Relaxed structures: V2O3

The amount of Ti in V2O3 was varied, by putting it in place of one V atom (site 2 of 3) in cells of 40 and 10 atoms. In each cell the atoms and the lattice relaxed.

V2O3 (R-3), spin-polarized, relaxed in HSE06 (doubtful):
{"group": "R-3", "cell": {"a": 5.091, "c": 14.24}, "sites": [["O", "18f", 0.0159, 0.3092, 0.0931], ["V", "3a", 0, 0, 0], ["V", "3b", 0, 0, 0.5], ["V", "6c", 0, 0, 0.1934]]}

Ti substituting for V (site 2 of 3) in V2O3 (R-3), 6.25% Ti, spin-polarized, relaxed in PBEsol:
{"group": "R-3", "cell": {"a": 9.579, "c": 14.733}, "sites": [["O", "18f", 0.0017, 0.3445, 0.9128], ["O", "18f", 0.003, 0.8298, 0.2493], ["O", "18f", 0.0092, 0.1778, 0.4261], ["O", "18f", 0.0094, 0.8474, 0.9156], ["Ti", "3b", 0, 0, 0.5], ["V", "3a", 0, 0, 0], ["V", "6c", 0, 0, 0.1761], ["V", "9d", 0, 0.5, 0.5], ["V", "9e", 0, 0.5, 0], ["V", "18f", 0.0176, 0.5098, 0.8237]]}

Ti substituting for V (site 2 of 3) in V2O3 (R-3), 6.25% Ti, spin-polarized, relaxed in r2SCAN (doubtful):
{"group": "R-3", "cell": {"a": 10.118, "c": 14.303}, "sites": [["O", "18f", 0.005, 0.8509, 0.9083], ["O", "18f", 0.0077, 0.8238, 0.2421], ["O", "18f", 0.0081, 0.352, 0.9072], ["O", "18f", 0.0159, 0.1741, 0.426], ["Ti", "3b", 0, 0, 0.5], ["V", "3a", 0, 0, 0], ["V", "6c", 0, 0, 0.1901], ["V", "9d", 0, 0.5, 0.5], ["V", "9e", 0, 0.5, 0], ["V", "18f", 0.0033, 0.5047, 0.812]]}

Ti substituting for V (site 2 of 3) in V2O3 (R-3), 25% Ti, spin-polarized, relaxed in PBEsol:
{"group": "R-3", "cell": {"a": 4.848, "c": 14.631}, "sites": [["O", "18f", 0.0065, 0.6872, 0.087], ["Ti", "3b", 0, 0, 0.5], ["V", "3a", 0, 0, 0], ["V", "6c", 0, 0, 0.1767]]}

Ti substituting for V (site 2 of 3) in V2O3 (R-3), 25% Ti, spin-polarized, relaxed in r2SCAN (doubtful):
{"group": "R-3", "cell": {"a": 5.104, "c": 14.247}, "sites": [["O", "18f", 0.0157, 0.6467, 0.7595], ["Ti", "3b", 0, 0, 0.5], ["V", "3a", 0, 0, 0], ["V", "6c", 0, 0, 0.1871]]}

Ti substituting for V (site 2 of 3) in V2O3 (R-3), 25% Ti, spin-polarized, relaxed in HSE06 (doubtful):
{"group": "R-3", "cell": {"a": 5.115, "c": 14.478}, "sites": [["O", "18f", 0.0111, 0.3667, 0.7626], ["Ti", "3b", 0, 0, 0.5], ["V", "3a", 0, 0, 0], ["V", "6c", 0, 0, 0.186]]}
